Tetragonal HfTiIr2Ni4Ge4 from first principles

HfTiIr2Ni4Ge4 was derived from TiPdNi2Ge2 (P4mm; itself made from PdNiGe by substitution) by replacing Pd by Co, then replacing Co by Ir, then replacing 50% of the Ti by Hf in an ordered pattern.

Our DFT code relaxed the cell in r2SCAN, with our DFT code's soft PAW datasets, plane waves to 500 eV, Gaussian smearing of 0.1 eV. A copy was also relaxed with the hybrid HSE06 (our DFT code) and PBEsol (our DFT code).

Computing times, on virtual CPUs of a shared AMD EPYC server
Method | k-points | One run
r2SCAN (our DFT code) | 6×6×6 | 1.8 min on 1 CPU
r2SCAN (GPAW) | 6×6×6 | not given
PBEsol (our DFT code) | 6×6×6 | 72 s on 1 CPU
r2SCAN+rVV10 (our DFT code) | 6×6×6 | 87 s on 1 CPU
HSE06 (our DFT code) | 6×6×6 | 1.8 min on 8 CPUs
One run is the wall time to compute the 12-atom cell from scratch, at fixed geometry with those k-points, plus any analysis of its bands, orbitals and charges, which differs between methods.

A machine-learned potential finds that this structure, once disturbed, distorts and gains at least 10 meV per atom. The properties listed below are for a state with no moment on Ni. HSE06 tends to make a metal's bands too wide and its moments too large, so a GGA is often nearer to measurement. The density of states is a broadened average over interpolated bands, and can be 20% or more from the value at the Fermi level itself.

{"space_group": "I4mm (No. 107)", "abc_angstrom": [5.186, 5.186, 12.391], "angles": [90, 90, 90], "sites": [["Hf", "2a", 0, 0, 0.3196], ["Ti", "2a", 0, 0, 0.8302], ["Ni", "8c", 0.2459, 0.2459, 0.4988], ["Ge", "2a", 0, 0, 0.1114], ["Ge", "2a", 0, 0, 0.6274], ["Ge", "4b", 0, 0.5, 0.3792], ["Ir", "4b", 0, 0.5, 0.179]]}

At 0 K, PBEsol finds it unstable, with imaginary vibration at the zone centre (down to 36i cm⁻¹).

Property | r2SCAN | HSE06 | PBEsol
Formation energy (eV/atom) | −0.368 | −0.405 | −0.412
Volume per atom (Å³) | 13.89 | 13.82 | 13.70
Density of states within 0.4 eV of E_F (states/eV per atom) | 0.82 | 0.54 | 0.85

It has no band gap in r2SCAN. It has none in HSE06 either.